Crystal record: K2LiScI6 (I4/m)

This crystal was built from K2LiScBr6 (I4/m) by replacing Br by I.

Structure relaxed by r2SCAN in our DFT code. Also run on that structure: the hybrid HSE06 (VASP). Relaxed separately: PBEsol (our DFT code).

Computing times, on virtual CPUs of a shared AMD EPYC server
Method | k-points | One run
r2SCAN (our DFT code) | 5×5×5 | 95 s on 1 CPU
PBEsol (our DFT code) | 5×5×5 | 63 s on 1 CPU
r2SCAN+D3(BJ)-ATM (our DFT code) | 5×5×5 | 1.7 min on 2 CPUs
r2SCAN50 (VASP) | 3×3×3 | not given
HSE06 (VASP) | 3×3×3 | not given
One run is the wall time to compute the 10-atom cell from scratch, at fixed geometry with those k-points, plus any analysis of its bands, orbitals and charges, which differs between methods.

Spin-orbit coupling is left out of the properties listed below, though the crystal holds I. The formation energy's elemental references include the I2 molecule.

The crystal is tetragonal (I4/m). Its primitive cell in POSCAR format:
K2LiScI6
1.0
-3.9915 3.9915 6.021
3.9915 -3.9915 6.021
3.9915 3.9915 -6.021
Li K Sc I
1 2 1 6
Direct
0 0 0
0.75 0.25 0.5
0.25 0.75 0.5
0.5 0.5 0
0.2588 0.2588 0
0.7412 0.7412 0
0.3175 0.1877 0.5051
0.6825 0.8123 0.4949
0.1877 0.6825 0.8702
0.8123 0.3175 0.1298

Property | Method and value
Band gap (eV) | r2SCAN gives 2.63, HSE06 gives 3.46, PBEsol gives 2.27
Formation energy (eV/atom) | r2SCAN gives −1.656, PBEsol gives −1.507
Volume per atom (Å³) | r2SCAN gives 38.37, PBEsol gives 36.37
Mean static permittivity | r2SCAN gives 22.3, PBEsol gives 16.0
Harmonic-mean hole mass (m_e) | r2SCAN gives 1.43
Long-wavelength refractive index | r2SCAN gives 1.97, PBEsol gives 2.11

In r2SCAN the gap is nearly direct; the valence edge is mainly I p; the conduction edge is mainly Sc d. r2SCAN50 typically makes a semiconductor's gap 2.2 eV too wide. The hybrid r2SCAN50 in the program VASP disagrees on the band gap, giving 6.25 eV.

At 0 K, r2SCAN finds a vibration that is very soft or unstable.